Relaxed structures: Pt3Cd3Ga2

In Pt3Cd3Ga2, every Ga atom was replaced by Al or In. Each began in the structure of Pt3Cd3Ga2, and the atoms and the lattice relaxed within its symmetry.

Pt3Cd3Ga2 (Pmm2), unstable to distortion according to a learned potential, relaxed in PBE (VASP):
{"group": "Pmm2", "cell": {"a": 4.162, "b": 7.327, "c": 4.895}, "sites": [["Cd", "1c", 0.5, 0, 0.7473], ["Cd", "2g", 0, 0.2883, 0.8199], ["Ga", "1a", 0, 0, 0.2885], ["Ga", "1d", 0.5, 0.5, 0.5429], ["Pt", "1b", 0, 0.5, 0.2889], ["Pt", "2h", 0.5, 0.2053, 0.2462]]}

Pt3Cd3Al2 (Pmm2), unstable to distortion according to a learned potential, relaxed in PBE (VASP):
{"group": "Pmm2", "cell": {"a": 4.069, "b": 7.688, "c": 4.694}, "sites": [["Al", "1a", 0, 0, 0.2871], ["Al", "1d", 0.5, 0.5, 0.518], ["Cd", "1c", 0.5, 0, 0.7915], ["Cd", "2g", 0, 0.2821, 0.7844], ["Pt", "1b", 0, 0.5, 0.2471], ["Pt", "2h", 0.5, 0.2024, 0.2938]]}

Pt3Cd3In2 (Pmm2), relaxed in PBE (VASP):
{"group": "Pmm2", "cell": {"a": 4.833, "b": 6.149, "c": 5.099}, "sites": [["Cd", "1c", 0.5, 0, 0.6739], ["Cd", "2g", 0, 0.2641, 0.8521], ["In", "1a", 0, 0, 0.326], ["In", "1d", 0.5, 0.5, 0.6271], ["Pt", "1b", 0, 0.5, 0.3559], ["Pt", "2h", 0.5, 0.2462, 0.1565]]}
